Relaxed structures: GdAgS2

Biaxial strain was applied to GdAgS2 in the (0001) plane. Positive strain is tensile. Indices refer to the conventional cell of the ordered crystal (R3m). The atoms and the rest of the lattice relaxed, so that the only stress is the imposed one.

GdAgS2 (R3m), -1.2% biaxial strain in the (0001) plane, spin-polarized, relaxed in PBE (VASP):
{"group": "R3m", "cell": {"a": 4.369, "c": 19.462}, "sites": [["Ag", "3a", 0, 0, 0.0196], ["Gd", "3a", 0, 0, 0.4941], ["S", "3a", 0, 0, 0.3634], ["S", "3a", 0, 0, 0.8728]]}

GdAgS2 (R3m), -2.4% biaxial strain in the (0001) plane, spin-polarized, relaxed in PBE (VASP):
{"group": "R3m", "cell": {"a": 4.316, "c": 19.78}, "sites": [["Ag", "3a", 0, 0, 0.0197], ["Gd", "3a", 0, 0, 0.4926], ["S", "3a", 0, 0, 0.3639], ["S", "3a", 0, 0, 0.8739]]}

GdAgS2 (R3m), -3.6% biaxial strain in the (0001) plane, spin-polarized, relaxed in PBE (VASP):
{"group": "R3m", "cell": {"a": 4.263, "c": 20.083}, "sites": [["Ag", "3a", 0, 0, 0.9805], ["Gd", "3a", 0, 0, 0.5088], ["S", "3a", 0, 0, 0.1252], ["S", "3a", 0, 0, 0.6355]]}

GdAgS2 (R3m), -3.6% biaxial strain in the (0001) plane, other dimensions held, spin-polarized, relaxed in PBE (VASP):
{"group": "R3m", "cell": {"a": 4.263, "c": 19.111}, "sites": [["Ag", "3a", 0, 0, 0.9793], ["Gd", "3a", 0, 0, 0.507], ["S", "3a", 0, 0, 0.1241], ["S", "3a", 0, 0, 0.6395]]}
